Relaxed structures: MgSiO3

The amount of Pb in MgSiO3 was varied, by putting it in place of one Si atom in cells of 40 and 20 atoms. In each cell the atoms and the lattice relaxed.

Pb substituting for Si in MgSiO3 (C2/c), 12.5% Pb, relaxed in HSE06:
40
Lattice="3.5958 -4.4491 4.9482 3.7183 4.4968 4.9003 -5.9993 -4.5796 5.0423" pbc="T T T"
Mg -0.312 -0.884 1.235
O 0.508 -0.798 3.109
Si 2.058 -0.754 3.568
Mg -0.627 -2.381 3.695
O 2.656 -2.047 4.279
O -1.802 -0.806 4.323
O 2.269 0.512 4.629
O -2.607 -4.058 4.69
O -0.048 -2.346 5.584
O -0.115 0.842 5.625
O -4.98 -3.745 5.741
Si -3.395 -3.746 6.122
Si 1.446 0.84 6.057
Mg 3.352 -2.035 6.187
Mg -1.335 -0.929 6.233
Si 0.471 -3.636 6.353
O 2.058 -3.645 6.738
O -2.75 -2.433 6.76
O 2.092 2.108 6.804
O 1.681 -0.447 7.107
O -3.096 -5.006 7.193
O -0.47 -3.837 7.698
O -0.957 -6.984 7.921
O 4.435 0.61 7.869
O 4.063 -2.01 8.074
O -0.728 -0.89 8.155
Si 0.858 -0.805 8.514
Mg 2.842 -3.554 8.642
Mg -1.947 -2.464 8.642
Si 4.699 -0.762 8.825
Pb -0.12 -5.528 8.885
O 6.298 -0.805 9.148
O 1.47 -2.106 9.203
O 3.921 -0.44 10.244
O -1.26 -5.14 10.606
O -1.351 -2.51 10.597
Mg 1.975 -2.247 11.075
Si -0.825 -3.778 11.416
O 0.779 -3.795 11.669
Mg 1.494 -3.751 13.652

Pb substituting for Si in MgSiO3 (C2/c), 12.5% Pb, relaxed in PBEsol:
40
Lattice="3.6341 -4.4375 4.9804 3.7193 4.4804 4.956 -5.8955 -4.5287 4.9882" pbc="T T T"
Mg -0.285 -0.866 1.24
O 0.534 -0.794 3.125
Si 2.096 -0.751 3.563
Mg -0.638 -2.403 3.712
O 2.722 -2.026 4.303
O -1.754 -0.798 4.321
O -2.485 -3.987 4.611
O 2.347 0.558 4.596
O 0.015 -2.329 5.591
O -0.055 0.837 5.62
O -4.883 -3.694 5.684
Si -3.289 -3.696 6.061
Si 1.514 0.85 6.052
Mg 3.347 -2.008 6.248
Mg -1.268 -0.887 6.236
Si 0.51 -3.623 6.383
O -2.665 -2.385 6.739
O 2.107 -3.643 6.767
O 2.149 2.109 6.831
O -2.961 -4.99 7.106
O 1.771 -0.469 7.083
O -0.436 -3.79 7.738
O -0.777 -6.977 7.875
O 4.46 0.63 7.978
O 4.107 -2.015 8.131
O -0.655 -0.865 8.165
Si 0.939 -0.791 8.514
Mg 2.901 -3.557 8.681
Mg -1.894 -2.463 8.663
Pb -0.064 -5.495 8.939
Si 4.727 -0.769 8.911
O 1.546 -2.089 9.228
O 6.331 -0.807 9.243
O 3.928 -0.477 10.349
O -1.218 -2.443 10.612
O -1.175 -5.082 10.679
Mg 2.121 -2.138 11.101
Si -0.694 -3.703 11.456
O 0.917 -3.737 11.7
Mg 1.63 -3.715 13.678

Pb substituting for Si in MgSiO3 (C2/c), 12.5% Pb, relaxed in r2SCAN:
40
Lattice="3.6245 -4.4287 4.9672 3.7204 4.4742 4.9374 -5.9098 -4.531 4.9866" pbc="T T T"
Mg -0.289 -0.866 1.237
O 0.537 -0.79 3.116
Si 2.091 -0.749 3.556
Mg -0.626 -2.386 3.701
O 2.702 -2.025 4.291
O -1.757 -0.794 4.315
O -2.511 -3.993 4.613
O 2.334 0.547 4.592
O 0.004 -2.33 5.582
O -0.055 0.837 5.61
O -4.891 -3.699 5.682
Si 1.507 0.845 6.04
Si -3.304 -3.702 6.059
Mg 3.349 -2.009 6.227
Mg -1.276 -0.893 6.225
Si 0.503 -3.617 6.368
O -2.677 -2.394 6.726
O 2.092 -3.634 6.751
O 2.137 2.102 6.814
O -2.985 -4.985 7.105
O 1.756 -0.463 7.073
O -0.436 -3.791 7.717
O -0.827 -6.958 7.874
O 4.456 0.624 7.945
O 4.1 -2.005 8.11
O -0.658 -0.869 8.147
Si 0.929 -0.792 8.496
Mg -1.896 -2.458 8.641
Mg 2.893 -3.546 8.659
Pb -0.064 -5.495 8.912
Si 4.72 -0.763 8.882
O 1.534 -2.084 9.206
O 6.318 -0.803 9.211
O 3.931 -0.464 10.312
O -1.188 -5.083 10.646
O -1.239 -2.456 10.593
Mg 2.092 -2.161 11.076
Si -0.717 -3.714 11.427
O 0.887 -3.744 11.673
Mg 1.604 -3.717 13.65

Pb substituting for Si in MgSiO3 (C2/c), 25% Pb, relaxed in HSE06:
20
Lattice="-1.1426 -0.0192 5.0286 4.772 -4.4737 -0.0373 4.8881 4.5964 -0.0467" pbc="T T T"
O 1.057 0.89 0.642
O 5.931 2.18 0.567
O 5.913 -0.48 0.704
Mg 4.422 -2.113 1.123
Si 2.628 0.883 1.085
Mg 4.69 3.695 1.203
Si 6.394 0.932 1.446
O 8.01 0.87 1.68
O 3.28 2.188 1.755
O 2.888 -0.37 2.169
O 5.151 -2.389 2.903
O 5.575 0.87 2.885
O 0.496 -0.815 3.153
Si 2.058 -0.722 3.582
Mg 3.88 -3.668 3.685
Mg 4.213 2.216 3.659
Pb 5.814 -0.913 3.987
O 2.717 -2.013 4.261
O 3.013 3.749 4.322
O 2.275 0.521 4.673

Pb substituting for Si in MgSiO3 (C2/c), 25% Pb, relaxed in PBEsol:
20
Lattice="-1.0926 -0.0076 5.0363 4.7364 -4.4775 -0.0082 4.8288 4.5759 -0.0011" pbc="T T T"
O 1.052 0.884 0.632
O 5.891 2.181 0.631
O 5.811 -0.498 0.814
Si 2.63 0.886 1.077
Mg 4.355 -2.078 1.177
Mg 4.636 3.696 1.258
Si 6.329 0.925 1.527
O 7.954 0.849 1.759
O 3.267 2.183 1.787
O 2.914 -0.408 2.135
O 5.194 -2.452 2.912
O 5.518 0.876 2.981
O 0.512 -0.814 3.173
Si 2.084 -0.711 3.579
Mg 3.875 -3.681 3.724
Mg 4.135 2.176 3.739
Pb 5.73 -0.949 4.067
O 2.774 -1.986 4.282
O 7.723 -0.742 4.372
O 2.343 0.57 4.646

Pb substituting for Si in MgSiO3 (C2/c), 25% Pb, relaxed in r2SCAN:
20
Lattice="-1.1023 -0.0096 5.0264 4.7413 -4.4672 -0.0145 4.841 4.5729 -0.0096" pbc="T T T"
O 1.06 0.884 0.633
O 5.896 2.175 0.62
O 5.83 -0.489 0.794
Si 2.632 0.881 1.075
Mg 4.372 -2.085 1.162
Mg 4.648 3.691 1.245
Si 6.339 0.927 1.511
O 7.957 0.853 1.741
O 3.266 2.178 1.773
O 2.907 -0.398 2.138
O 5.172 -2.428 2.909
O 5.529 0.878 2.955
O 0.515 -0.811 3.162
Si 2.08 -0.713 3.572
Mg 3.875 -3.671 3.71
Mg 4.158 2.189 3.716
Pb 5.749 -0.937 4.047
O 2.755 -1.988 4.27
O 7.735 -0.732 4.348
O 2.326 0.556 4.643
